Relaxed structures: Hf2ZrCN

Films of Hf2ZrCN with (11-20) faces were cut to different thicknesses. Each has the bulk's composition, and bare surfaces. Indices refer to the conventional cell of the ordered crystal (R3m). The in-plane lattice was held at the bulk's, and all atoms relaxed.

Hf2ZrCN (R3m), relaxed in r2SCAN (VASP):
{"group": "R3m", "cell": {"a": 3.274, "c": 23.777}, "sites": [["C", "3a", 0, 0, 0.4954], ["Hf", "3a", 0, 0, 0.78], ["Hf", "3a", 0, 0, 0.9962], ["N", "3a", 0, 0, 0.617], ["Zr", "3a", 0, 0, 0.2225]]}

Hf2ZrCN (R3m), relaxed in PBEsol (Quantum ESPRESSO):
{"group": "R3m", "cell": {"a": 3.249, "c": 23.591}, "sites": [["C", "3a", 0, 0, 0.4959], ["Hf", "3a", 0, 0, 0.7797], ["Hf", "3a", 0, 0, 0.9966], ["N", "3a", 0, 0, 0.6159], ["Zr", "3a", 0, 0, 0.223]]}

The (11-20) surface of Hf2ZrCN (R3m), 4.9 Å film, relaxed in r2SCAN (VASP):
15
Lattice="8.1472 0.0005 0 -1.3163 5.5165 0 0 0 16.2482" pbc="T T F"
Hf 7.342 2.639 6.492
Hf 2.469 1.401 6.563
Zr 4.482 4.22 6.587
C 2.608 5.451 6.584
N 6.815 0.728 6.67
Zr 5.135 1.244 8.124
C 3.295 2.715 8.124
N 6.084 3.414 8.124
Hf 1.699 4.237 8.124
Hf -1.29 5.487 8.124
N 6.815 0.728 9.579
Hf 2.469 1.401 9.685
Zr 4.482 4.22 9.661
C 2.608 5.451 9.664
Hf 7.342 2.639 9.756

The (11-20) surface of Hf2ZrCN (R3m), 4.9 Å film, relaxed in PBEsol (Quantum ESPRESSO):
15
Lattice="8.0846 0.0007 0 -1.3061 5.4736 0 0 0 16.2482" pbc="T T F"
Hf 7.294 2.613 6.536
Hf 2.453 1.413 6.564
Zr 4.452 4.156 6.597
C 2.604 5.424 6.586
N 6.747 0.698 6.652
Zr 5.095 1.238 8.124
C 3.283 2.709 8.124
N 5.999 3.395 8.124
Hf 1.689 4.221 8.124
Hf -1.291 5.45 8.124
N 6.747 0.698 9.596
Hf 2.453 1.413 9.684
Hf 7.294 2.613 9.713
Zr 4.452 4.156 9.651
C 2.604 5.424 9.662

The (11-20) surface of Hf2ZrCN (R3m), 6.5 Å film, relaxed in r2SCAN (VASP):
20
Lattice="8.1472 0.0005 0 -1.3163 5.5165 0 0 0 17.8723" pbc="T T F"
Hf 7.38 2.59 6.538
Zr 4.407 4.268 6.528
Hf 2.451 1.406 6.557
C 2.63 5.474 6.613
N 6.831 0.67 6.667
C 3.294 2.742 8.004
N 6.127 3.413 8.057
Hf 1.725 4.293 8.143
Hf 6.797 5.467 8.141
Zr 5.141 1.248 8.172
Hf 2.383 1.534 9.73
Hf 7.455 2.709 9.731
Zr 4.483 4.006 9.701
N 6.785 0.654 9.815
C 2.636 5.5 9.868
N 6.173 3.428 11.206
Zr 5.065 1.51 11.344
C 3.288 2.716 11.259
Hf 1.793 4.164 11.315
Hf 6.722 5.348 11.334

The (11-20) surface of Hf2ZrCN (R3m), 6.5 Å film, relaxed in PBEsol (Quantum ESPRESSO):
20
Lattice="8.0846 0.0007 0 -1.3061 5.4736 0 0 0 17.8723" pbc="T T F"
Hf 2.419 1.389 6.583
Hf 7.319 2.586 6.56
Zr 4.402 4.183 6.552
C 2.646 5.455 6.617
N 6.757 0.663 6.658
C 3.276 2.719 8.028
N 6.047 3.388 8.071
Hf 1.715 4.264 8.137
Hf 6.735 5.434 8.149
Zr 5.107 1.246 8.165
Hf 2.368 1.527 9.735
Hf 7.388 2.697 9.723
Zr 4.454 3.983 9.707
N 6.7 0.651 9.801
C 2.623 5.456 9.845
N 6.104 3.4 11.215
Zr 5.055 1.446 11.321
C 3.299 2.718 11.255
Hf 1.765 4.126 11.289
Hf 6.666 5.322 11.313

The (11-20) surface of Hf2ZrCN (R3m), 8.1 Å film, relaxed in r2SCAN (VASP):
25
Lattice="8.1472 0.0005 0 -1.3163 5.5165 0 0 0 19.4964" pbc="T T F"
Hf 7.378 2.607 6.529
Zr 4.432 4.251 6.537
Hf 2.433 1.41 6.56
C 2.636 5.494 6.623
N 6.828 0.68 6.68
C 3.303 2.742 8.006
Zr 5.121 1.236 8.12
N 6.099 3.401 8.073
Hf 1.698 4.271 8.13
Hf 6.827 5.471 8.148
N 6.818 0.654 9.748
Hf 2.427 1.561 9.748
Hf 7.396 2.716 9.748
Zr 4.496 3.995 9.748
C 2.636 5.496 9.748
Hf 6.827 5.471 11.348
Zr 5.121 1.236 11.376
N 6.099 3.401 11.423
Hf 1.698 4.271 11.366
C 3.303 2.742 11.49
N 6.828 0.68 12.817
Hf 2.433 1.41 12.936
C 2.636 5.494 12.873
Hf 7.378 2.607 12.967
Zr 4.432 4.251 12.959

The (11-20) surface of Hf2ZrCN (R3m), 8.1 Å film, relaxed in PBEsol (Quantum ESPRESSO):
25
Lattice="8.0846 0.0007 0 -1.3061 5.4736 0 0 0 19.4964" pbc="T T F"
Hf 2.415 1.403 6.58
Hf 7.317 2.603 6.558
Zr 4.424 4.176 6.566
C 2.631 5.457 6.633
N 6.754 0.671 6.673
C 3.293 2.722 8.038
Zr 5.092 1.232 8.126
N 6.021 3.377 8.093
Hf 1.688 4.236 8.133
Hf 6.769 5.44 8.148
N 6.744 0.65 9.748
Hf 2.407 1.543 9.748
Hf 7.337 2.705 9.748
Zr 4.467 3.966 9.748
C 2.625 5.447 9.748
Hf 6.769 5.44 11.348
Zr 5.092 1.232 11.371
N 6.021 3.377 11.403
Hf 1.688 4.236 11.364
C 3.293 2.722 11.458
N 6.754 0.671 12.824
Hf 2.415 1.403 12.917
Hf 7.317 2.603 12.938
Zr 4.424 4.176 12.93
C 2.631 5.457 12.863

The (11-20) surface of Hf2ZrCN (R3m), 9.7 Å film, relaxed in r2SCAN (VASP):
30
Lattice="8.1472 0.0005 0 -1.3163 5.5165 0 0 0 21.1205" pbc="T T F"
Hf 7.376 2.612 6.533
Zr 4.427 4.258 6.512
Hf 2.435 1.407 6.555
C 2.639 5.489 6.605
N 6.827 0.68 6.666
C 3.3 2.739 8.006
Zr 5.132 1.233 8.125
N 6.114 3.399 8.067
Hf 1.709 4.288 8.12
Hf 6.817 5.476 8.127
Hf 2.412 1.555 9.737
Zr 4.482 3.994 9.688
N 6.79 0.636 9.757
Hf 7.398 2.709 9.766
C 2.642 5.502 9.755
Zr 5.14 1.236 11.432
C 3.3 2.744 11.366
N 6.132 3.394 11.364
Hf 1.753 4.313 11.383
Hf 6.74 5.467 11.355
Hf 2.367 1.53 13
Hf 7.475 2.718 12.994
Zr 4.474 3.991 12.995
N 6.772 0.64 13.054
C 2.641 5.498 13.115
C 3.298 2.731 14.516
N 6.169 3.438 14.455
Zr 5.085 1.5 14.609
Hf 1.777 4.165 14.565
Hf 6.718 5.37 14.587

The (11-20) surface of Hf2ZrCN (R3m), 9.7 Å film, relaxed in PBEsol (Quantum ESPRESSO):
30
Lattice="8.0846 0.0007 0 -1.3061 5.4736 0 0 0 21.1205" pbc="T T F"
Zr 4.423 4.172 6.55
Hf 2.422 1.399 6.572
Hf 7.319 2.604 6.567
C 2.642 5.453 6.621
N 6.756 0.673 6.668
C 3.286 2.717 8.04
Zr 5.101 1.233 8.132
N 6.02 3.38 8.093
Hf 1.7 4.251 8.129
Hf 6.76 5.441 8.138
Hf 2.389 1.539 9.738
Zr 4.455 3.963 9.705
N 6.718 0.636 9.759
Hf 7.337 2.706 9.752
C 2.632 5.455 9.757
Zr 5.108 1.226 11.416
C 3.286 2.718 11.363
N 6.065 3.372 11.361
Hf 1.736 4.276 11.383
Hf 6.684 5.443 11.368
N 6.673 0.643 13.028
Hf 2.353 1.514 12.992
Hf 7.413 2.704 12.982
Zr 4.448 3.969 12.988
C 2.633 5.454 13.081
C 3.296 2.716 14.5
N 6.103 3.41 14.452
Hf 1.769 4.135 14.548
Zr 5.076 1.435 14.571
Hf 6.666 5.341 14.553
